Relaxed structures: In3Ga2Te5

Films of In3Ga2Te5 were cut with (010) or (100) faces. Each has the bulk's composition, and bare surfaces. Indices refer to the conventional cell of the ordered crystal (C2/m). On the cubic axes of the simpler crystal in which Ga and In aren't told apart, (010) is of the type {110} and (100) is of the type {322}. The in-plane lattice was held at the bulk's, and all atoms relaxed.

The (010) surface of In3Ga2Te5 (C2/m), 8.5 Å film, relaxed in r2SCAN:
40
Lattice="17.7958 0.0159 0 -1.062 7.3932 0 0 0 19.3908" pbc="T T F"
In 8.898 0.008 6.154
Te 13.739 1.287 6.218
Te 6.393 2.569 6.191
Te -0.531 3.697 6.192
Te 10.341 4.84 6.191
Te 2.995 6.122 6.218
In 1.57 1.308 6.286
In 15.164 6.101 6.286
Ga 12.014 3.043 7.32
Ga 4.72 4.366 7.32
Ga 5.225 0.659 7.853
Ga 11.509 6.75 7.853
In 8.367 3.705 8.21
In 15.675 2.434 8.262
In 1.059 4.975 8.262
Te 0 0 8.645
Te 10.449 1.305 8.604
Te 6.285 6.104 8.604
Te 3.17 2.623 8.654
Te 13.563 4.786 8.654
Te 14.094 1.089 10.737
Te -0.531 3.697 10.746
Te 2.639 6.32 10.737
Te 6.816 2.408 10.787
Te 9.918 5.001 10.787
In 1.59 1.279 11.128
In 15.144 6.13 11.128
In 8.898 0.008 11.18
Ga 12.04 3.053 11.538
Ga 4.694 4.356 11.538
Ga 5.251 0.669 12.07
Ga 11.483 6.74 12.07
In 15.695 2.405 13.104
In 1.039 5.004 13.104
Te 0 0 13.198
Te 10.872 1.143 13.2
Te 3.526 2.425 13.173
In 8.367 3.705 13.237
Te 13.208 4.984 13.173
Te 5.862 6.266 13.2

The (010) surface of In3Ga2Te5 (C2/m), 8.5 Å film, relaxed in PBEsol:
40
Lattice="17.6393 0.0328 0 -1.0455 7.2532 0 0 0 19.3908" pbc="T T F"
Te -0.523 3.627 6.149
In 8.82 0.016 6.301
Te 13.648 1.183 6.252
Te 6.37 2.486 6.252
Te 10.224 4.8 6.252
Te 2.946 6.103 6.252
In 1.589 1.269 6.4
In 15.005 6.017 6.4
Ga 11.922 2.979 7.334
Ga 4.672 4.307 7.334
Ga 5.175 0.672 8.019
Ga 11.419 6.614 8.019
In 15.558 2.372 8.218
In 8.297 3.643 8.2
In 1.035 4.914 8.218
Te 0 0 8.7
Te 10.372 1.295 8.708
Te 3.119 2.617 8.727
Te 13.475 4.669 8.727
Te 6.222 5.991 8.708
Te 13.998 1.042 10.664
Te 6.744 2.365 10.682
Te -0.523 3.627 10.691
Te 9.849 4.921 10.682
Te 2.596 6.244 10.664
In 8.82 0.016 11.19
In 1.558 1.287 11.173
In 15.036 5.999 11.173
Ga 11.942 2.987 11.372
Ga 4.652 4.299 11.372
Ga 5.194 0.68 12.057
Ga 11.399 6.606 12.057
In 15.528 2.391 12.99
In 1.066 4.895 12.99
Te 10.747 1.174 13.139
Te 3.469 2.477 13.139
In 8.297 3.643 13.089
Te 13.125 4.809 13.139
Te 5.847 6.112 13.139
Te 0 0 13.242

The (100) surface of In3Ga2Te5 (C2/m), 10.9 Å film, relaxed in r2SCAN:
30
Lattice="4.3142 0 0 0 17.7959 0 0 0 23.2453" pbc="T T F"
In 0 15.713 6.24
Te 2.157 6.504 6.81
Ga 2.157 11.949 7.016
Te 0 3.047 7.369
Te 2.157 17.19 7.984
In 0 7.922 8.16
Te 0 13.433 8.447
Ga 2.157 4.311 8.474
Te 2.157 9.894 9.18
In 0 1.048 9.461
In 2.157 15.073 10.06
Te 0 6.186 10.435
Ga 0 11.532 10.623
Te 2.157 2.754 11.023
In 2.157 7.829 11.623
Te 0 16.727 11.623
Te 2.157 12.905 12.222
Ga 0 4.126 12.623
Te 0 9.472 12.81
In 2.157 0.585 13.186
In 0 14.611 13.784
Te 2.157 5.765 14.066
Te 0 2.226 14.798
Ga 2.157 11.348 14.771
In 0 7.737 15.085
Te 2.157 16.265 15.261
Te 0 12.612 15.876
Ga 2.157 3.71 16.229
Te 2.157 9.154 16.435
In 0 17.741 17.005

The (100) surface of In3Ga2Te5 (C2/m), 10.9 Å film, relaxed in PBEsol:
30
Lattice="4.2705 0 0 0 17.6393 0 0 0 23.2453" pbc="T T F"
In 0 15.634 6.311
Te 2.135 6.493 6.838
Ga 2.135 11.878 7.043
Te 0 3.151 7.535
Te 2.135 17.117 8.021
In 0 7.899 8.178
Te 0 13.35 8.46
Ga 2.135 4.445 8.679
Te 2.135 9.868 9.229
In 0 1.093 9.525
In 2.135 14.979 10.042
Te 0 6.083 10.425
Ga 0 11.428 10.593
Te 2.135 2.729 11.143
In 2.135 7.76 11.623
Te 0 16.58 11.623
Te 2.135 12.792 12.102
Ga 0 4.093 12.652
Te 0 9.438 12.82
In 2.135 0.542 13.204
In 0 14.428 13.72
Te 2.135 5.653 14.017
Ga 2.135 11.076 14.567
Te 0 2.171 14.785
In 0 7.622 15.067
Te 2.135 16.044 15.224
Te 0 12.37 15.711
Ga 2.135 3.643 16.202
Te 2.135 9.028 16.407
In 0 17.526 16.934
